Relaxed structures: Ag9Cu

Films of Ag9Cu were cut with (110) or (101) faces. Each has the bulk's composition, and bare surfaces. Indices refer to the conventional cell of the ordered crystal (P4/mmm). On the cubic axes of the simpler crystal in which Cu and Ag aren't told apart, (110) is of the type {100} and (101) is of the type {551}. The in-plane lattice was held at the bulk's, and all atoms relaxed.

Ag9Cu (P4/mmm), relaxed in PBEsol:
{"group": "P4/mmm", "cell": {"a": 2.868, "c": 19.626}, "sites": [["Ag", "1d", 0.5, 0.5, 0.5], ["Ag", "2g", 0, 0, 0.1909], ["Ag", "2g", 0, 0, 0.3971], ["Ag", "2h", 0.5, 0.5, 0.0876], ["Ag", "2h", 0.5, 0.5, 0.294], ["Cu", "1a", 0, 0, 0]]}

The (110) surface of Ag9Cu (P4/mmm), 8.1 Å film, relaxed in r2SCAN:
40
Lattice="19.8402 0 0 0 4.1054 0 0 0 19.0825" pbc="T T F"
Ag 1.678 0 6.5
Ag 5.823 0 6.48
Ag 9.92 0 6.503
Ag 14.017 0 6.48
Ag 18.162 0 6.5
Ag 3.755 2.053 6.474
Ag 7.875 2.053 6.498
Ag 11.965 2.053 6.498
Ag 16.086 2.053 6.474
Cu 0 2.053 6.713
Cu 0 0 8.543
Ag 3.803 0 8.482
Ag 7.862 0 8.512
Ag 11.979 0 8.512
Ag 16.037 0 8.482
Ag 1.794 2.053 8.546
Ag 5.817 2.053 8.499
Ag 9.92 2.053 8.514
Ag 14.023 2.053 8.499
Ag 18.047 2.053 8.546
Ag 1.794 0 10.537
Ag 18.047 0 10.537
Cu 0 2.053 10.54
Ag 5.817 0 10.584
Ag 9.92 0 10.569
Ag 14.023 0 10.584
Ag 3.803 2.053 10.601
Ag 7.862 2.053 10.571
Ag 11.979 2.053 10.571
Ag 16.037 2.053 10.601
Cu 0 0 12.369
Ag 3.755 0 12.609
Ag 7.875 0 12.584
Ag 11.965 0 12.584
Ag 16.086 0 12.609
Ag 1.678 2.053 12.583
Ag 5.823 2.053 12.603
Ag 9.92 2.053 12.579
Ag 14.017 2.053 12.603
Ag 18.162 2.053 12.583

The (110) surface of Ag9Cu (P4/mmm), 8.1 Å film, relaxed in PBEsol:
40
Lattice="19.6259 0 0 0 4.0555 0 0 0 19.0825" pbc="T T F"
Ag 1.682 0 6.531
Ag 5.769 0 6.512
Ag 9.813 0 6.531
Ag 13.857 0 6.512
Ag 17.944 0 6.531
Ag 3.729 2.028 6.506
Ag 7.793 2.028 6.528
Ag 11.833 2.028 6.528
Ag 15.897 2.028 6.506
Cu 0 2.028 6.719
Ag 3.771 0 8.497
Ag 7.783 0 8.522
Ag 11.843 0 8.522
Ag 15.855 0 8.497
Ag 5.764 2.028 8.511
Ag 9.813 2.028 8.523
Ag 13.861 2.028 8.511
Cu 0 0 8.551
Ag 1.78 2.028 8.552
Ag 17.846 2.028 8.552
Ag 1.78 0 10.531
Ag 17.846 0 10.531
Cu 0 2.028 10.531
Ag 5.764 0 10.571
Ag 9.813 0 10.559
Ag 13.861 0 10.571
Ag 3.771 2.028 10.586
Ag 7.783 2.028 10.561
Ag 11.843 2.028 10.561
Ag 15.855 2.028 10.586
Cu 0 0 12.363
Ag 3.729 0 12.576
Ag 7.793 0 12.555
Ag 11.833 0 12.555
Ag 15.897 0 12.576
Ag 1.682 2.028 12.552
Ag 5.769 2.028 12.571
Ag 9.813 2.028 12.552
Ag 13.857 2.028 12.571
Ag 17.944 2.028 12.552

The (101) surface of Ag9Cu (P4/mmm), 11.3 Å film, relaxed in r2SCAN:
40
Lattice="20.0514 0 0 0 2.903 0 0 0 23.852" pbc="T T F"
Ag 11.81 0 6.563
Ag 1.437 1.451 6.579
Ag 15.882 0 7.132
Ag 5.593 1.451 7.094
Ag 9.584 1.451 7.574
Cu 19.645 0 7.81
Ag 3.372 0 8.097
Ag 13.667 1.451 8.143
Ag 7.415 0 8.7
Ag 17.688 1.451 8.753
Ag 11.416 0 9.344
Ag 1.182 1.451 9.38
Ag 5.164 1.451 9.905
Ag 15.458 0 9.95
Cu 19.213 0 10.45
Ag 9.178 1.451 10.473
Ag 13.213 1.451 11.046
Ag 2.958 0 11.061
Ag 6.97 0 11.627
Ag 17.312 1.451 11.66
Ag 10.987 0 12.225
Ag 0.644 1.451 12.192
Ag 14.999 0 12.791
Ag 4.744 1.451 12.806
Cu 18.795 0 13.402
Ag 8.779 1.451 13.379
Ag 2.499 0 13.902
Ag 12.793 1.451 13.947
Ag 6.541 0 14.508
Ag 16.775 1.451 14.472
Ag 0.269 1.451 15.099
Ag 10.541 0 15.152
Ag 4.29 1.451 15.709
Ag 14.585 0 15.755
Cu 18.364 0 16.042
Ag 8.373 1.451 16.278
Ag 2.075 0 16.721
Ag 12.364 1.451 16.758
Ag 6.147 0 17.289
Ag 16.52 1.451 17.273

The (101) surface of Ag9Cu (P4/mmm), 11.3 Å film, relaxed in PBEsol:
40
Lattice="19.8343 0 0 0 2.8677 0 0 0 23.852" pbc="T T F"
Ag 11.682 0 6.625
Ag 1.443 1.434 6.636
Ag 5.533 1.434 7.15
Ag 15.7 0 7.184
Ag 9.481 1.434 7.633
Cu 19.423 0 7.834
Ag 3.339 0 8.153
Ag 13.512 1.434 8.192
Ag 7.333 0 8.744
Ag 17.485 1.434 8.794
Ag 11.289 0 9.375
Ag 1.165 1.434 9.404
Ag 5.112 1.434 9.928
Ag 15.279 0 9.97
Cu 19.003 0 10.479
Ag 9.079 1.434 10.492
Ag 2.93 0 11.068
Ag 13.064 1.434 11.061
Ag 6.896 0 11.631
Ag 17.102 1.434 11.663
Ag 10.866 0 12.221
Ag 0.66 1.434 12.189
Ag 14.832 0 12.784
Ag 4.698 1.434 12.791
Cu 18.594 0 13.373
Ag 8.683 1.434 13.36
Ag 2.484 0 13.882
Ag 12.65 1.434 13.924
Ag 16.597 1.434 14.448
Ag 6.474 0 14.477
Ag 10.43 0 15.108
Ag 0.277 1.434 15.058
Ag 14.423 0 15.699
Ag 4.251 1.434 15.66
Cu 18.174 0 16.018
Ag 8.282 1.434 16.219
Ag 2.063 0 16.668
Ag 12.23 1.434 16.702
Ag 6.081 0 17.227
Ag 16.32 1.434 17.216
